Relaxed structures: K2PbHfSe4

One point defect at a time was put into K2PbHfSe4: Pb vacancy; Se interstitial. The perfect cell has 32 atoms. Its lattice was held, and the atoms relaxed.

A neutral Pb vacancy in K2PbHfSe4 (P2/m), 32-atom cell, relaxed in r2SCAN:
{"group": "C2/m", "cell": {"a": 14.924, "b": 16.458, "c": 9.152, "beta": 124.59}, "sites": [["Hf", "8j", 0.2442, 0.1233, 0.5008], ["K", "2a", 0, 0, 0], ["K", "2b", 0, 0.5, 0], ["K", "4g", 0, 0.2533, 0], ["K", "8j", 0.241, 0.1229, 0.9873], ["Pb", "2d", 0, 0.5, 0.5], ["Pb", "4h", 0, 0.2405, 0.5], ["Se", "4i", 0.2415, 0.5, 0.6979], ["Se", "4i", 0.2471, 0, 0.6931], ["Se", "8j", 0.0307, 0.3757, 0.3034], ["Se", "8j", 0.0349, 0.1237, 0.2924], ["Se", "8j", 0.245, 0.2463, 0.6973]]}

A neutral Pb vacancy in K2PbHfSe4 (P2/m), 32-atom cell, relaxed in PBEsol:
{"group": "C2/m", "cell": {"a": 14.783, "b": 16.26, "c": 9.075, "beta": 124.67}, "sites": [["Hf", "8j", 0.2451, 0.1235, 0.5015], ["K", "2a", 0, 0, 0], ["K", "2b", 0, 0.5, 0], ["K", "4g", 0, 0.2511, 0], ["K", "8j", 0.2424, 0.1231, 0.9884], ["Pb", "2d", 0, 0.5, 0.5], ["Pb", "4h", 0, 0.241, 0.5], ["Se", "4i", 0.2423, 0.5, 0.6976], ["Se", "4i", 0.2474, 0, 0.6946], ["Se", "8j", 0.031, 0.3745, 0.302], ["Se", "8j", 0.0334, 0.1225, 0.2941], ["Se", "8j", 0.2446, 0.2475, 0.6973]]}

A neutral Pb vacancy in K2PbHfSe4 (P2/m), 32-atom cell, relaxed in r2SCAN+rVV10:
{"group": "C2/m", "cell": {"a": 14.843, "b": 16.339, "c": 9.098, "beta": 124.75}, "sites": [["Hf", "8j", 0.2443, 0.1233, 0.5013], ["K", "2a", 0, 0, 0], ["K", "2b", 0, 0.5, 0], ["K", "4g", 0, 0.252, 0], ["K", "8j", 0.2426, 0.123, 0.9893], ["Pb", "2d", 0, 0.5, 0.5], ["Pb", "4h", 0, 0.2407, 0.5], ["Se", "4i", 0.2423, 0.5, 0.6987], ["Se", "4i", 0.2465, 0, 0.6952], ["Se", "8j", 0.0297, 0.3754, 0.3006], ["Se", "8j", 0.033, 0.1228, 0.2927], ["Se", "8j", 0.2452, 0.2472, 0.6987]]}

A neutral Se interstitial in K2PbHfSe4 (P2/m), 32-atom cell, relaxed in r2SCAN:
33
Lattice="-5.1919 0 -7.5373 7.4622 8.2288 0.0039 7.4622 -8.2288 0.0039" pbc="T T T"
K 2.462 -4.11 -7.124
K 2.462 8.1 -7.124
Se 6.903 -4.147 -5.496
Se -0.559 -0.092 -5.5
Se 3.725 -1.928 -5.357
Se 6.987 -0.023 -5.408
Se 3.681 1.995 -5.364
Se 6.987 4.013 -5.408
Se 3.725 5.918 -5.357
Se 3.872 -6.234 -5.108
Hf 4.763 -3.934 -3.935
Pb 8.474 -2.183 -3.854
Pb 1.012 -2.056 -3.857
Hf 4.835 0.027 -3.853
Hf 4.835 3.963 -3.853
Hf 4.763 7.924 -3.935
Pb 1.108 1.995 -3.776
Pb 8.552 1.995 -3.827
Se 2.573 -4.102 -2.369
Se 5.91 -1.964 -2.375
Se 10.035 -0.137 -2.365
Se 5.91 5.953 -2.375
Se 2.654 -0.046 -2.291
Se 5.927 1.995 -2.329
Se 2.654 4.036 -2.291
Se 6.138 -7.428 -1.971
Se 6.138 -5.04 -1.971
K 11.164 1.995 -0.177
K 3.715 -2.211 -0.125
K 11.177 -2.028 -0.121
K 7.373 -0.031 -0.088
K 3.643 1.995 -0.091
K 7.373 4.021 -0.088

A neutral Se interstitial in K2PbHfSe4 (P2/m), 32-atom cell, relaxed in PBEsol:
33
Lattice="-5.1508 0 -7.4714 7.3915 8.1299 0.0118 7.3915 -8.1299 0.0118" pbc="T T T"
K 2.432 -4.072 -7.04
K 2.43 8.013 -7.038
Se -0.551 -0.082 -5.458
Se 6.841 -4.106 -5.446
Se 6.922 -0.023 -5.352
Se 6.922 3.965 -5.352
Se 3.679 -1.89 -5.309
Se 3.635 1.971 -5.309
Se 3.679 5.831 -5.309
Se 3.837 -6.159 -5.043
Hf 4.703 -3.875 -3.897
Hf 4.703 7.817 -3.897
Pb 8.392 -2.163 -3.815
Pb 1 -2.025 -3.827
Hf 4.78 0.033 -3.805
Pb 8.465 1.971 -3.784
Hf 4.78 3.908 -3.805
Pb 1.055 1.971 -3.749
Se 2.543 -4.05 -2.341
Se 5.861 -1.949 -2.338
Se 9.934 -0.138 -2.329
Se 2.616 -0.05 -2.261
Se 5.879 1.971 -2.287
Se 2.616 3.992 -2.261
Se 5.861 5.89 -2.338
Se 6.092 -7.364 -1.951
Se 6.091 -4.954 -1.951
K 11.068 1.971 -0.169
K 3.683 -2.185 -0.12
K 11.074 -2.003 -0.108
K 7.306 -0.03 -0.08
K 3.599 1.971 -0.095
K 7.306 3.972 -0.08

A neutral Se interstitial in K2PbHfSe4 (P2/m), 32-atom cell, relaxed in r2SCAN+rVV10:
33
Lattice="-5.1726 0 -7.4842 7.4213 8.1694 0.0129 7.4213 -8.1694 0.0129" pbc="T T T"
K 2.469 -4.07 -7.09
K 2.47 8.031 -7.09
Se 6.867 -4.122 -5.456
Se -0.554 -0.086 -5.469
Se 6.95 -0.022 -5.37
Se 6.95 3.983 -5.37
Se 3.697 -1.906 -5.319
Se 3.647 1.98 -5.323
Se 3.697 5.867 -5.319
Se 3.838 -6.189 -5.076
Hf 4.724 -3.906 -3.899
Hf 4.724 7.867 -3.899
Pb 8.424 -2.167 -3.818
Pb 1.003 -2.042 -3.831
Hf 4.803 0.029 -3.81
Pb 8.497 1.98 -3.794
Hf 4.803 3.932 -3.81
Pb 1.077 1.98 -3.747
Se 2.546 -4.073 -2.333
Se 5.882 -1.947 -2.334
Se 9.967 -0.135 -2.32
Se 2.625 -0.049 -2.251
Se 5.898 1.98 -2.285
Se 2.625 4.01 -2.251
Se 5.882 5.908 -2.334
Se 6.093 -7.382 -1.938
Se 6.093 -4.996 -1.938
K 11.093 1.98 -0.159
K 3.699 -2.198 -0.118
K 11.12 -2.01 -0.105
K 7.335 -0.027 -0.075
K 3.621 1.98 -0.088
K 7.335 3.988 -0.075
